Relaxed structures: GaAl5As6

In GaAl5As6, a fraction x of the Ga atoms was replaced by In. Every composition used one cell of 24 atoms with 2 of these sites, and the atoms and the lattice relaxed.

InGaAl10As12 (Amm2), relaxed in PBEsol:
{"group": "Amm2", "cell": {"a": 12.115, "b": 8.079, "c": 11.385}, "sites": [["Al", "4c", 0.3335, 0, 0.5], ["Al", "4c", 0.3372, 0, 0.9999], ["Al", "4e", 0.5, 0.2496, 0.2496], ["Al", "8f", 0.1696, 0.2498, 0.2502], ["As", "2b", 0.5, 0, 0.3746], ["As", "2b", 0.5, 0, 0.8728], ["As", "4c", 0.1665, 0, 0.3753], ["As", "4c", 0.1771, 0, 0.8705], ["As", "4d", 0, 0.2385, 0.6327], ["As", "8f", 0.3345, 0.2491, 0.1238], ["Ga", "2a", 0, 0, 0.5006], ["In", "2a", 0, 0, 0]]}

InAl5As6 (Pmm2), relaxed in r2SCAN:
{"group": "Pmm2", "cell": {"a": 4.062, "b": 12.202, "c": 5.739}, "sites": [["Al", "1d", 0.5, 0.5, 0.5018], ["Al", "2g", 0, 0.3376, 0.0008], ["Al", "2h", 0.5, 0.1729, 0.4992], ["As", "1b", 0, 0.5, 0.2549], ["As", "1c", 0.5, 0, 0.717], ["As", "2g", 0, 0.1776, 0.2582], ["As", "2h", 0.5, 0.3357, 0.7549], ["In", "1a", 0, 0, 0.9999]]}
